Monoclinic Sr2Ag2Pd2ZnGe3 from first principles

Sr2Ag2Pd2ZnGe3 was built from Sr2Pd4ZnSi3 (P-4m2) by replacing Si by Ge, then making a 2 + 2 superlattice of Pd and Ag (110) planes (on the ordered crystal's own axes).

Our DFT code relaxed the cell in r2SCAN, with our DFT code's soft PAW datasets, plane waves to 500 eV, Gaussian smearing of 0.1 eV. A copy was also relaxed with the hybrid HSE06 (our DFT code) and PBEsol (our DFT code).

Computing times, on virtual CPUs of a shared AMD EPYC server
Method | k-points | One run
r2SCAN (our DFT code) | 5×5×3 | 3.4 min on 2 CPUs
r2SCAN (VASP) | 5×5×3 | not given
PBEsol (our DFT code) | 5×5×3 | 3.4 min on 1 CPU
HSE06 (our DFT code) | 5×5×3 | 4.1 min on 12 CPUs
HSE03 (our DFT code) | 5×5×3 | 2.5 min on 12 CPUs
One run is the wall time to compute the 20-atom cell from scratch, at fixed geometry with those k-points, plus any analysis of its bands, orbitals and charges, which differs between methods.

HSE06 tends to make a metal's bands too wide and its moments too large, so a GGA is often nearer to measurement. The density of states is a broadened average over interpolated bands, and can be 20% or more from the value at the Fermi level itself.

data_Sr2Ag2Pd2ZnGe3
_symmetry_space_group_name_H-M 'P2'
_symmetry_Int_Tables_number 3
_cell_length_a 6.269
_cell_length_b 6.317
_cell_length_c 10.432
_cell_angle_alpha 90
_cell_angle_beta 90.09
_cell_angle_gamma 90
loop_
_atom_site_label
_atom_site_fract_x
_atom_site_fract_y
_atom_site_fract_z
Ge1 0 0.0289 0.5
Ge2 0.5 0.4675 0.5
Ge3 0.7495 0.7324 0.1322
Ge4 0.2512 0.2734 0.1253
Zn1 0.5 0.0298 0.5
Zn2 0 0.4661 0.5
Sr1 0.2493 0.754 0.2581
Sr2 0.7507 0.2454 0.2438
Ag1 0 0.9947 0
Pd1 0.5 0.5078 0
Ag2 0.5 0.9949 0
Pd2 0 0.5058 0
Ag3 0.2497 0.7475 0.6124
Pd3 0.2501 0.2497 0.3605

Property | r2SCAN | HSE06 | PBEsol
Formation energy (eV/atom) | −0.498 | −0.510 | −0.506
Volume per atom (Å³) | 20.66 | 20.90 | 20.10
Density of states within 0.4 eV of E_F (states/eV per atom) | 0.43 | 0.36 | 0.46

It has no band gap in r2SCAN. It has none in HSE06 or HSE03 either.

At 0 K, the machine-learned potential PET-OMAD-S finds no imaginary vibration in a supercell of 80 atoms.